ZrNb2Te6 (P-31m)

ZrNb2Te6 was derived from ZrTi2Te6 (P-31m) by replacing Ti by Nb.

The DFT code relaxed the cell in rVV10, with the DFT code's soft PAW datasets, plane waves to 420 eV, Gaussian smearing of 0.1 eV. That geometry also served for the hybrid HSE06 and the hybrid HISS. A copy was also relaxed with r2SCAN+rVV10.

Computing times, on virtual CPUs of a shared AMD EPYC server
Method | k-points | One run
rVV10 | 6×6×5 | 38 s on 1 CPU
r2SCAN+rVV10 | 6×6×5 | 30 s on 1 CPU
HSE06 | 6×6×5 | 73 s on 8 CPUs
HISS | 6×6×5 | 50 s on 8 CPUs
One run is the wall time to compute the 9-atom cell from scratch, at fixed geometry with those k-points, plus any analysis of its bands, orbitals and charges, which differs between methods.

HSE06 tends to make a metal's bands too wide and its moments too large, so a GGA is often nearer to measurement. HISS tends to make a metal's bands too wide and its moments too large, so a GGA is often nearer to measurement. HISS is a doubly range-separated hybrid on PBE, with exact exchange only at middle range. The density of states is a broadened average over interpolated bands, and can be 20% or more from the value at the Fermi level itself. The geometry comes from the rVV10 functional, which tends to make lattice constants too large, by up to about 3%.

The crystal is trigonal, P-31m (No. 162), with a = 6.613 Å, c = 6.853 Å. Its sites are Nb 2c (1/3, 2/3, 0); Zr 1a (0, 0, 0); Te 6k (0, 0.3394, 0.269).

Formation energy (eV/atom): rVV10 gives −0.500, r2SCAN+rVV10 gives −0.672
Volume per atom (Å³): rVV10 gives 28.84, r2SCAN+rVV10 gives 28.07
Bulk modulus (GPa): rVV10 gives 35, r2SCAN+rVV10 gives 33
Density of states at E_F (states/eV per atom): rVV10 gives 0.68, HSE06 gives 0.53, r2SCAN+rVV10 gives 0.60, HISS gives 0.50
Shear modulus (GPa): rVV10 gives 22, r2SCAN+rVV10 gives 24
Highest phonon at Γ (cm⁻¹): rVV10 gives 228, r2SCAN+rVV10 gives 246

It has no band gap in rVV10, and the states at the Fermi level are mainly Nb d and Te p. It has none in HSE06 or HISS either.

At 0 K, rVV10 finds no imaginary vibration at the zone centre.